Crystal record: LaNi2In2B (P4/mmm)

This crystal was built from LaCo2Ga2B (P4/mmm) by replacing Ga by In, then replacing Co by Ni.

r2SCAN: meta-GGA DFT, gave the structure
HSE06: hybrid DFT, relaxed for itself
PBEsol: plane-wave DFT, relaxed for itself
PET-OMat-S: machine-learned potential, relaxed for itself

Computing times, on virtual CPUs of a shared Intel Xeon server
Method | k-points | One run
r2SCAN | 10×10×7 | 1.7 min on 1 CPU
PBEsol | 10×10×7 | 3.3 min on 1 CPU
r2SCAN (second run) | 10×10×7 | 80 s on 1 CPU
HSE06 | 8×8×6 | 3.3 min on 6 CPUs
PET-OMat-S | n/a | under 1 s on 1 CPU
PBEsol+DMFT (w2dynamics) | 10×10×8 | not given
One run is the wall time to compute the 6-atom cell from scratch, at fixed geometry with those k-points, plus any analysis of its bands, orbitals and charges, which differs between methods. DMFT's k-points and times are for primitive cells, which can have fewer atoms, and one run covers its bands and all the iterations of its loop.

A machine-learned potential finds that this structure, once disturbed, distorts and gains at least 16 meV per atom. The properties listed below are for a state with no moment on Ni. HSE06 tends to make a metal's bands too wide and its moments too large, so a GGA is often nearer to measurement. The density of states is a broadened average over interpolated bands, and can be 20% or more from the value at the Fermi level itself.

The crystal is tetragonal, P4/mmm (No. 123), with a = 4.161 Å, c = 6.074 Å. Its sites are B 1b (0, 0, 1/2); Ni 2e (0, 1/2, 1/2); In 2h (1/2, 1/2, 0.244); La 1a (0, 0, 0).

At 0 K, r2SCAN finds it unstable, with imaginary vibration at the zone centre (down to 50i cm⁻¹).

Property | r2SCAN | HSE06 | PBEsol | PET-OMat-S
Formation energy (eV/atom) | −0.309 | −0.311 | −0.293 | −0.256
Volume per atom (Å³) | 17.53 | 17.48 | 17.07 | 17.75
Bulk modulus (GPa) | n/a | n/a | 113 | 100
Density of states at E_F (states/eV per atom) | 0.61 | 0.51 | 0.67 | n/a
Shear modulus (GPa) | n/a | n/a | 58 | 51
Debye temperature from elasticity (K) | n/a | n/a | 346 | 326
Highest phonon at Γ (cm⁻¹) | 367 | 383 | 390 | 354

It has no band gap in r2SCAN, and the states at the Fermi level are mainly La d, Ni d and In p. It has none in HSE06 either. Dynamical mean-field theory (PBEsol+DMFT in w2dynamics; U = 8.5 eV and J = 0.93 eV on Ni d; no 4f states) describes the paramagnet at 600 K. Such results depend on U and J. The paramagnet is a Fermi liquid. It has a mass enhancement of 1.1 and no large unscreened d moment.